Relaxed structures: Ag2SnSe3

The outermost plane of Se on both faces of a (010) film of Ag2SnSe3 was replaced by S or Te. The film has 12 atoms in its cell. They relaxed, at the in-plane lattice that an earlier step gave it.

A (010) film of Ag2SnSe3, about 13 Å thick ({110} on the underlying cubic axes), relaxed in PBEsol (VASP):
12
Lattice="4.2672 0 0 0 6.0187 0 0 0 23.57" pbc="T T F"
Se 2.134 1.467 6.423
Ag 0 0.317 7.193
Sn 2.134 2.709 8.594
Se 0 4.3 8.723
Ag 0 5.998 10.739
Se 2.134 1.397 10.774
Ag 2.134 2.988 12.831
Se 0 4.407 12.796
Se 2.134 1.29 14.847
Sn 0 5.718 14.976
Ag 2.134 3.326 16.377
Se 0 4.477 17.147

A (010) film of Ag2SnSe3, about 13 Å thick ({110} on the underlying cubic axes), with S for the outermost Se, relaxed in PBEsol (VASP):
12
Lattice="4.2672 0 0 0 6.0187 0 0 0 23.7244" pbc="T T F"
S 2.134 1.414 6.752
Ag 0 0.453 7.28
Se 0 4.297 8.679
Sn 2.134 2.707 8.758
Ag 0 5.948 10.723
Se 2.134 1.368 10.912
Se 0 4.378 12.812
Ag 2.134 2.939 13.001
Se 2.134 1.288 15.046
Sn 0 5.716 14.966
Ag 2.134 3.463 16.445
S 0 4.423 16.972

A (010) film of Ag2SnSe3, about 13 Å thick ({110} on the underlying cubic axes), with Te for the outermost Se, relaxed in PBEsol (VASP):
12
Lattice="4.2672 0 0 0 6.0187 0 0 0 23.7244" pbc="T T F"
Te 2.134 1.493 6.211
Ag 0 0.168 7.187
Sn 2.134 2.743 8.624
Se 0 4.317 8.887
Se 2.134 1.421 10.804
Ag 0 0.027 10.892
Ag 2.134 3.036 12.832
Se 0 4.431 12.92
Se 2.134 1.308 14.838
Sn 0 5.752 15.101
Ag 2.134 3.177 16.538
Te 0 4.503 17.513
